Relaxed structures: Sr3SSe2

Films of Sr3SSe2 with (11-20) faces were cut to different thicknesses. Each has the bulk's composition, and bare surfaces. Indices refer to the conventional cell of the ordered crystal (P-3m1). On the cubic axes of the simpler crystal in which S and Se aren't told apart, (11-20) is of the type {110}. The in-plane lattice was held at the bulk's, and all atoms relaxed.

Sr3SSe2 (P-3m1), relaxed in HSE06:
{"group": "P-3m1", "cell": {"a": 4.377, "c": 10.731}, "sites": [["S", "1b", 0, 0, 0.5], ["Se", "2d", "1/3", "2/3", 0.8297], ["Sr", "1a", 0, 0, 0], ["Sr", "2d", "1/3", "2/3", 0.3407]]}

Sr3SSe2 (P-3m1), relaxed in r2SCAN+D3(BJ)-ATM:
{"group": "P-3m1", "cell": {"a": 4.359, "c": 10.686}, "sites": [["S", "1b", 0, 0, 0.5], ["Se", "2d", "1/3", "2/3", 0.8297], ["Sr", "1a", 0, 0, 0], ["Sr", "2d", "1/3", "2/3", 0.3406]]}

The (11-20) surface of Sr3SSe2 (P-3m1), 4.3 Å film, relaxed in HSE06:
12
Lattice="10.7315 0 0 0 7.5809 0 0 0 15.163" pbc="T T F"
Se 1.809 1.25 6.431
Se 8.922 6.331 6.431
S 5.366 3.79 6.672
Sr 7.109 1.338 6.763
Sr 0 3.79 6.79
Sr 3.623 6.243 6.763
Sr 0 0 8.373
Sr 3.623 2.452 8.4
Sr 7.109 5.128 8.4
S 5.366 0 8.491
Se 8.922 2.541 8.732
Se 1.809 5.04 8.732

The (11-20) surface of Sr3SSe2 (P-3m1), 4.3 Å film, relaxed in PBEsol:
12
Lattice="10.6069 0 0 0 7.493 0 0 0 15.163" pbc="T T F"
Se 1.789 1.233 6.443
Se 8.818 6.26 6.443
S 5.303 3.746 6.68
Sr 7.027 1.323 6.752
Sr 0 3.746 6.78
Sr 3.58 6.17 6.752
Sr 0 0 8.383
Sr 3.58 2.424 8.411
Sr 7.027 5.069 8.411
S 5.303 0 8.483
Se 8.818 2.513 8.72
Se 1.789 4.98 8.72

The (11-20) surface of Sr3SSe2 (P-3m1), 4.3 Å film, relaxed in r2SCAN:
12
Lattice="10.7377 0 0 0 7.587 0 0 0 15.163" pbc="T T F"
Se 1.811 1.252 6.435
Se 8.927 6.335 6.435
S 5.369 3.794 6.669
Sr 7.113 1.337 6.752
Sr 0 3.794 6.781
Sr 3.625 6.25 6.752
Sr 0 0 8.382
Sr 3.625 2.457 8.411
Sr 7.113 5.13 8.411
S 5.369 0 8.494
Se 8.927 2.542 8.728
Se 1.811 5.045 8.728

The (11-20) surface of Sr3SSe2 (P-3m1), 4.3 Å film, relaxed in r2SCAN+D3(BJ)-ATM:
12
Lattice="10.6862 0 0 0 7.5508 0 0 0 15.163" pbc="T T F"
Se 1.803 1.246 6.43
Se 8.883 6.305 6.43
Sr 7.079 1.33 6.744
S 5.343 3.775 6.664
Sr 3.607 6.221 6.744
Sr 0 3.775 6.775
Sr 0 0 8.388
Sr 3.607 2.446 8.419
Sr 7.079 5.105 8.419
S 5.343 0 8.499
Se 8.883 2.529 8.733
Se 1.803 5.021 8.733

The (11-20) surface of Sr3SSe2 (P-3m1), 6.5 Å film, relaxed in HSE06:
18
Lattice="10.7315 0 0 0 7.5809 0 0 0 17.3261" pbc="T T F"
Se 1.838 1.23 6.434
Se 8.894 6.351 6.434
Sr 7.046 1.335 6.642
Sr 0 3.79 6.566
S 5.366 3.79 6.616
Sr 3.685 6.246 6.642
Sr 0 0 8.663
S 5.366 0 8.663
Sr 3.613 2.494 8.663
Se 8.94 2.55 8.663
Se 1.792 5.031 8.663
Sr 7.118 5.087 8.663
Sr 7.046 1.335 10.685
S 5.366 3.79 10.71
Sr 3.685 6.246 10.685
Sr 0 3.79 10.76
Se 1.838 1.23 10.892
Se 8.894 6.351 10.892

The (11-20) surface of Sr3SSe2 (P-3m1), 6.5 Å film, relaxed in PBEsol:
18
Lattice="10.6069 0 0 0 7.493 0 0 0 17.3261" pbc="T T F"
Se 1.815 1.214 6.457
Se 8.792 6.279 6.457
Sr 0 3.746 6.58
S 5.303 3.746 6.636
Sr 6.966 1.316 6.655
Sr 3.64 6.177 6.655
Sr 0 0 8.663
S 5.303 0 8.663
Sr 3.572 2.465 8.663
Se 8.837 2.521 8.663
Se 1.77 4.972 8.663
Sr 7.035 5.028 8.663
Sr 6.966 1.316 10.671
Sr 0 3.746 10.746
S 5.303 3.746 10.69
Sr 3.64 6.177 10.671
Se 1.815 1.214 10.869
Se 8.792 6.279 10.869

The (11-20) surface of Sr3SSe2 (P-3m1), 6.5 Å film, relaxed in r2SCAN:
18
Lattice="10.7377 0 0 0 7.587 0 0 0 17.3261" pbc="T T F"
Se 1.838 1.231 6.436
Se 8.9 6.356 6.436
Sr 7.053 1.332 6.634
Sr 0 3.794 6.56
S 5.369 3.794 6.614
Sr 3.684 6.255 6.634
Sr 0 0 8.663
S 5.369 0 8.663
Sr 3.616 2.497 8.663
Se 8.945 2.551 8.663
Se 1.793 5.036 8.663
Sr 7.122 5.09 8.663
Sr 7.053 1.332 10.692
S 5.369 3.794 10.712
Sr 3.684 6.255 10.692
Sr 0 3.794 10.766
Se 1.838 1.231 10.89
Se 8.9 6.356 10.89

The (11-20) surface of Sr3SSe2 (P-3m1), 6.5 Å film, relaxed in r2SCAN+D3(BJ)-ATM:
18
Lattice="10.6862 0 0 0 7.5508 0 0 0 17.3261" pbc="T T F"
Se 1.829 1.225 6.435
Se 8.857 6.325 6.435
Sr 7.02 1.325 6.631
Sr 0 3.775 6.557
S 5.343 3.775 6.613
Sr 3.666 6.226 6.631
Sr 0 0 8.663
S 5.343 0 8.663
Sr 3.599 2.485 8.663
Se 8.903 2.539 8.663
Se 1.784 5.012 8.663
Sr 7.088 5.066 8.663
Sr 7.02 1.325 10.695
S 5.343 3.775 10.714
Sr 3.666 6.226 10.695
Sr 0 3.775 10.769
Se 1.829 1.225 10.892
Se 8.857 6.325 10.892

The (11-20) surface of Sr3SSe2 (P-3m1), 8.7 Å film, relaxed in HSE06:
24
Lattice="10.7315 0 0 0 7.5809 0 0 0 19.4891" pbc="T T F"
Se 1.85 1.246 6.401
Se 8.881 6.335 6.401
Sr 0 3.79 6.606
S 5.366 3.79 6.631
Sr 7.057 1.318 6.686
Sr 3.674 6.263 6.686
Sr 0 0 8.462
Sr 3.623 2.495 8.533
Sr 7.109 5.086 8.533
S 5.366 0 8.615
Se 8.94 2.548 8.636
Se 1.792 5.032 8.636
Se 1.792 1.242 10.853
S 5.366 3.79 10.874
Se 8.94 6.339 10.853
Sr 7.109 1.295 10.956
Sr 0 3.79 11.027
Sr 3.623 6.286 10.956
Sr 3.674 2.472 12.803
Sr 7.057 5.109 12.803
Sr 0 0 12.884
S 5.366 0 12.858
Se 8.881 2.544 13.088
Se 1.85 5.037 13.088

The (11-20) surface of Sr3SSe2 (P-3m1), 8.7 Å film, relaxed in PBEsol:
24
Lattice="10.6069 0 0 0 7.493 0 0 0 19.4891" pbc="T T F"
Se 1.83 1.232 6.442
Se 8.777 6.261 6.442
Sr 0 3.746 6.629
Sr 6.976 1.301 6.71
S 5.303 3.746 6.663
Sr 3.631 6.192 6.71
Sr 0 0 8.49
S 5.303 0 8.637
Sr 3.582 2.467 8.561
Sr 7.024 5.026 8.561
Se 8.837 2.52 8.652
Se 1.77 4.973 8.652
Se 1.77 1.226 10.837
Se 8.837 6.267 10.837
Sr 7.024 1.279 10.928
S 5.303 3.746 10.853
Sr 3.582 6.214 10.928
Sr 0 3.746 10.999
S 5.303 0 12.826
Sr 3.631 2.445 12.779
Sr 6.976 5.048 12.779
Sr 0 0 12.86
Se 8.777 2.515 13.047
Se 1.83 4.978 13.047

The (11-20) surface of Sr3SSe2 (P-3m1), 8.7 Å film, relaxed in r2SCAN:
24
Lattice="10.7377 0 0 0 7.587 0 0 0 19.4891" pbc="T T F"
Se 1.851 1.248 6.405
Se 8.886 6.339 6.405
Sr 0 3.794 6.598
S 5.369 3.794 6.628
Sr 7.062 1.317 6.678
Sr 3.675 6.27 6.678
Sr 0 0 8.47
Sr 3.625 2.499 8.541
Sr 7.113 5.088 8.541
S 5.369 0 8.621
Se 8.945 2.55 8.636
Se 1.793 5.037 8.636
Se 1.793 1.244 10.853
Sr 7.113 1.294 10.949
S 5.369 3.794 10.868
Sr 3.625 6.293 10.949
Se 8.945 6.343 10.853
Sr 0 3.794 11.019
Sr 3.675 2.476 12.811
Sr 7.062 5.111 12.811
Sr 0 0 12.891
S 5.369 0 12.861
Se 8.886 2.546 13.084
Se 1.851 5.041 13.084

The (11-20) surface of Sr3SSe2 (P-3m1), 8.7 Å film, relaxed in r2SCAN+D3(BJ)-ATM:
24
Lattice="10.6862 0 0 0 7.5508 0 0 0 19.4891" pbc="T T F"
Se 1.844 1.242 6.409
Se 8.843 6.309 6.409
Sr 0 3.775 6.599
S 5.343 3.775 6.63
Sr 7.029 1.31 6.679
Sr 3.658 6.24 6.679
Sr 0 0 8.478
Sr 3.608 2.488 8.549
Sr 7.078 5.063 8.549
S 5.343 0 8.63
Se 8.903 2.538 8.643
Se 1.784 5.013 8.643
Se 1.784 1.237 10.846
Se 8.903 6.314 10.846
Sr 7.078 1.288 10.94
S 5.343 3.775 10.859
Sr 3.608 6.263 10.94
Sr 0 3.775 11.011
Sr 3.658 2.465 12.81
Sr 7.029 5.086 12.81
Sr 0 0 12.89
S 5.343 0 12.859
Se 8.843 2.534 13.08
Se 1.844 5.017 13.08

The (11-20) surface of Sr3SSe2 (P-3m1), 10.8 Å film, relaxed in HSE06:
30
Lattice="10.7315 0 0 0 7.5809 0 0 0 21.6521" pbc="T T F"
Se 1.857 1.247 6.396
Se 8.874 6.334 6.396
Sr 7.045 1.318 6.649
Sr 0 3.79 6.561
S 5.366 3.79 6.618
Sr 3.687 6.263 6.649
Sr 0 0 8.506
S 5.366 0 8.632
Sr 3.625 2.506 8.581
Se 8.929 2.54 8.609
Se 1.802 5.041 8.609
Sr 7.107 5.075 8.581
Se 1.801 1.236 10.826
Sr 7.074 1.285 10.826
Sr 0 3.79 10.826
S 5.366 3.79 10.826
Sr 3.657 6.295 10.826
Se 8.93 6.345 10.826
S 5.366 0 13.02
Se 8.929 2.54 13.043
Se 1.802 5.041 13.043
Sr 0 0 13.146
Sr 3.625 2.506 13.071
Sr 7.107 5.075 13.071
Sr 7.045 1.318 15.003
S 5.366 3.79 15.034
Sr 3.687 6.263 15.003
Sr 0 3.79 15.091
Se 1.857 1.247 15.256
Se 8.874 6.334 15.256

The (11-20) surface of Sr3SSe2 (P-3m1), 10.8 Å film, relaxed in PBEsol:
30
Lattice="10.6069 0 0 0 7.493 0 0 0 21.6521" pbc="T T F"
Se 1.836 1.233 6.447
Se 8.77 6.26 6.447
Sr 0 3.746 6.601
Sr 6.963 1.3 6.685
S 5.303 3.746 6.661
Sr 3.644 6.193 6.685
Sr 0 0 8.54
Sr 3.584 2.477 8.615
Se 8.825 2.511 8.638
Se 1.782 4.982 8.638
Sr 7.023 5.016 8.615
S 5.303 0 8.66
Se 1.777 1.22 10.826
Sr 6.992 1.27 10.826
Sr 0 3.746 10.826
S 5.303 3.746 10.826
Sr 3.615 6.223 10.826
Se 8.829 6.273 10.826
S 5.303 0 12.992
Sr 3.584 2.477 13.038
Se 8.825 2.511 13.015
Se 1.782 4.982 13.015
Sr 7.023 5.016 13.038
Sr 0 0 13.112
Sr 6.963 1.3 14.967
S 5.303 3.746 14.991
Sr 3.644 6.193 14.967
Sr 0 3.746 15.051
Se 1.836 1.233 15.206
Se 8.77 6.26 15.206

The (11-20) surface of Sr3SSe2 (P-3m1), 10.8 Å film, relaxed in r2SCAN:
30
Lattice="10.7377 0 0 0 7.587 0 0 0 21.6521" pbc="T T F"
Se 1.858 1.248 6.397
Se 8.88 6.339 6.397
Sr 7.051 1.317 6.639
Sr 0 3.794 6.554
S 5.369 3.794 6.614
Sr 3.687 6.27 6.639
Sr 0 0 8.509
S 5.369 0 8.633
Sr 3.627 2.508 8.583
Se 8.934 2.542 8.609
Se 1.804 5.045 8.609
Sr 7.111 5.079 8.583
Se 1.801 1.238 10.826
Sr 7.081 1.285 10.826
Sr 0 3.794 10.826
S 5.369 3.794 10.826
Sr 3.657 6.302 10.826
Se 8.936 6.349 10.826
S 5.369 0 13.019
Se 8.934 2.542 13.043
Se 1.804 5.045 13.043
Sr 0 0 13.143
Sr 3.627 2.508 13.069
Sr 7.111 5.079 13.069
Sr 7.051 1.317 15.013
S 5.369 3.794 15.038
Sr 3.687 6.27 15.013
Sr 0 3.794 15.098
Se 1.858 1.248 15.255
Se 8.88 6.339 15.255

The (11-20) surface of Sr3SSe2 (P-3m1), 10.8 Å film, relaxed in r2SCAN+D3(BJ)-ATM:
30
Lattice="10.6862 0 0 0 7.5508 0 0 0 21.6521" pbc="T T F"
Se 1.85 1.243 6.405
Se 8.836 6.308 6.405
Sr 7.017 1.31 6.645
Sr 0 3.775 6.56
S 5.343 3.775 6.621
Sr 3.669 6.241 6.645
Sr 0 0 8.52
S 5.343 0 8.644
Sr 3.61 2.496 8.595
Se 8.891 2.53 8.619
Se 1.795 5.021 8.619
Sr 7.076 5.055 8.595
Se 1.792 1.231 10.826
Sr 7.047 1.279 10.826
Sr 0 3.775 10.826
S 5.343 3.775 10.826
Sr 3.639 6.272 10.826
Se 8.894 6.32 10.826
S 5.343 0 13.008
Se 8.891 2.53 13.033
Se 1.795 5.021 13.033
Sr 0 0 13.132
Sr 3.61 2.496 13.057
Sr 7.076 5.055 13.057
Sr 7.017 1.31 15.007
S 5.343 3.775 15.031
Sr 3.669 6.241 15.007
Sr 0 3.775 15.092
Se 1.85 1.243 15.247
Se 8.836 6.308 15.247
